Computed properties of KRbZnSe2 (Ima2)

KRbZnSe2 was derived from K2ZnTe2 (Ibam) by replacing Te by Se, then replacing 50% of the K by Rb in an ordered pattern.

Method
HSE06: hybrid DFT, gave the structure
r2SCAN: meta-GGA DFT, relaxed for itself
r2SCAN0+SOC: hybrid DFT, relaxed for itself
MACE-MPA-0+D3(BJ): machine-learned potential, relaxed for itself

Computing times, on virtual CPUs of a shared AMD EPYC server
Method | k-points | One run
HSE06 | 3×3×3 | 59 s on 2 CPUs
r2SCAN | 5×5×5 | 1.8 min on 1 CPU
r2SCAN+D3(BJ) | 5×5×5 | 80 s on 2 CPUs
r2SCAN0+SOC | 3×3×3 | 4.2 min on 12 CPUs
MACE-MPA-0+D3(BJ) | n/a | under 1 s on 1 CPU
One run is the wall time to compute the 10-atom cell from scratch, at fixed geometry with those k-points, plus any analysis of its bands, orbitals and charges, which differs between methods. Semilocal runs correct the energies, forces and stresses of HSE06 and r2SCAN0+SOC for a coarse k-mesh, and a single run's time leaves them out.

r2SCAN0 is a global hybrid on r2SCAN. r2SCAN0 typically makes a semiconductor's gap 0.7 eV too wide. The HSE06 k-mesh is coarse, which can put its gap about 0.05 eV off.

Properties
Band gap (eV): HSE06 gives 3.08, r2SCAN gives 2.71, r2SCAN0+SOC gives 3.99
Formation energy (eV/atom): HSE06 gives −1.163, r2SCAN gives −1.225, MACE-MPA-0+D3(BJ) gives −1.068
Volume per atom (Å³): HSE06 gives 31.44, r2SCAN gives 30.98, r2SCAN0+SOC gives 30.79, MACE-MPA-0+D3(BJ) gives 29.99
Bulk modulus (GPa): MACE-MPA-0+D3(BJ) gives 25
Harmonic-mean electron mass (m_e): r2SCAN gives 0.255
Shear modulus (GPa): MACE-MPA-0+D3(BJ) gives 8

In HSE06 the gap is nearly direct.

Stability
At 0 K, HSE06 finds no imaginary vibration at the zone centre. Its HSE06 energy of mixing from K2ZnSe2 and Rb2ZnSe2 in the Ibam structure is +4 meV/atom.

Structure
data_KRbZnSe2
_symmetry_space_group_name_H-M 'Ima2'
_symmetry_Int_Tables_number 46
_cell_length_a 6.553
_cell_length_b 13.478
_cell_length_c 7.12
_cell_angle_alpha 90
_cell_angle_beta 90
_cell_angle_gamma 90
loop_
_atom_site_label
_atom_site_fract_x
_atom_site_fract_y
_atom_site_fract_z
K1 0.25 0.3571 0.073
Rb1 0.25 0.6457 0.4197
Zn1 0 0 0.2505
Se1 0.25 0.1043 0.0678
Se2 0.75 0.099 0.4391